Relaxed structures: Cd3ZnTe4

In Cd3ZnTe4, one Zn atom in 4 was replaced by Ga or Au. All runs used one cell of 32 atoms, in which the atoms and the lattice relaxed.

Ga substituting for Zn in Cd3ZnTe4 (P-43m), 1 in 4, spin-polarized, relaxed in r2SCAN (VASP):
{"group": "I-43m", "cell": {"a": 12.947}, "sites": [["Cd", "24g", 0.0005, 0.252, 0.252], ["Ga", "2a", 0, 0, 0], ["Te", "8c", 0.1241, 0.1241, 0.8759], ["Te", "24g", 0.1189, 0.1189, 0.3799], ["Zn", "6b", 0, 0, 0.5]]}

Ga substituting for Zn in Cd3ZnTe4 (P-43m), 1 in 4, spin-polarized, relaxed in PBEsol (VASP):
{"group": "I-43m", "cell": {"a": 12.827}, "sites": [["Cd", "24g", 0.0008, 0.2519, 0.2519], ["Ga", "2a", 0, 0, 0], ["Te", "8c", 0.124, 0.124, 0.876], ["Te", "24g", 0.1191, 0.1191, 0.3798], ["Zn", "6b", 0, 0, 0.5]]}

Au substituting for Zn in Cd3ZnTe4 (P-43m), 1 in 4, relaxed in r2SCAN (VASP):
{"group": "I-43m", "cell": {"a": 12.899}, "sites": [["Au", "2a", 0, 0, 0], ["Cd", "24g", 0.0017, 0.2506, 0.7494], ["Te", "8c", 0.1223, 0.1223, 0.8777], ["Te", "24g", 0.1189, 0.1189, 0.3794], ["Zn", "6b", 0, 0, 0.5]]}

Au substituting for Zn in Cd3ZnTe4 (P-43m), 1 in 4, relaxed in PBEsol (VASP):
{"group": "I-43m", "cell": {"a": 12.776}, "sites": [["Au", "2a", 0, 0, 0], ["Cd", "24g", 0.0018, 0.2506, 0.7494], ["Te", "8c", 0.1221, 0.1221, 0.8779], ["Te", "24g", 0.119, 0.119, 0.3791], ["Zn", "6b", 0, 0, 0.5]]}
